Computed properties of Sc2Cu4Al3Ga3 (P6/mmm)

This crystal was modelled from ScCu2Al3 (P6/mmm) by making a 1 + 1 superlattice of Al and Ga (0001) planes (on the ordered crystal's own axes).

VASP relaxed the cell in r2SCAN, with PBE PAW potentials (Al, Sc_sv, Cu, Ga_d), a 500 eV cutoff, Gaussian smearing of 0.1 eV. A copy was also relaxed with the machine-learned potential PET-OMAD-S.

Computing times, on virtual CPUs of a shared AMD EPYC server
Method | k-points | One run
r2SCAN (VASP) | 7×7×4 | not given
r2SCAN (GPAW) | 7×7×4 | 2.5 min on 8 CPUs
r2SCAN-L (VASP) | 7×7×4 | not given
PET-OMAD-S | n/a | under 1 s on 1 CPU
One run is the wall time to compute the 12-atom cell from scratch, at fixed geometry with those k-points, plus any analysis of its bands, orbitals and charges, which differs between methods.

A machine-learned potential finds that this structure, once disturbed, distorts and gains at least 47 meV per atom. The density of states is a broadened average over interpolated bands, and can be 20% or more from the value at the Fermi level itself. The k-mesh alone can make changes of about 3% in the density of states, so its trend here is hardly resolved.

The crystal is hexagonal (P6/mmm). Its primitive cell in fractional coordinates:
a, b, c = 5.176, 5.176, 7.989 Å; α, β, γ = 90°, 90°, 120°
Ga 0 0.5 0.25
Ga 0.5 0 0.25
Ga 0.5 0.5 0.25
Al 0 0.5 0.75
Al 0.5 0 0.75
Al 0.5 0.5 0.75
Sc 0 0 0.9911
Sc 0 0 0.5089
Cu 0.3333 0.6667 0.9998
Cu 0.3333 0.6667 0.5002
Cu 0.6667 0.3333 0.9998
Cu 0.6667 0.3333 0.5002

Property | r2SCAN | PET-OMAD-S
Formation energy (eV/atom) | −0.350 | −0.337
Volume per atom (Å³) | 15.45 | 15.33
Bulk modulus (GPa) | n/a | 100
Density of states within 0.4 eV of E_F (states/eV per atom) | 0.29 | n/a

It has no band gap in r2SCAN.

At 0 K, PET-OMAD-S finds it unstable, with imaginary vibration at the zone centre (down to 44i cm⁻¹).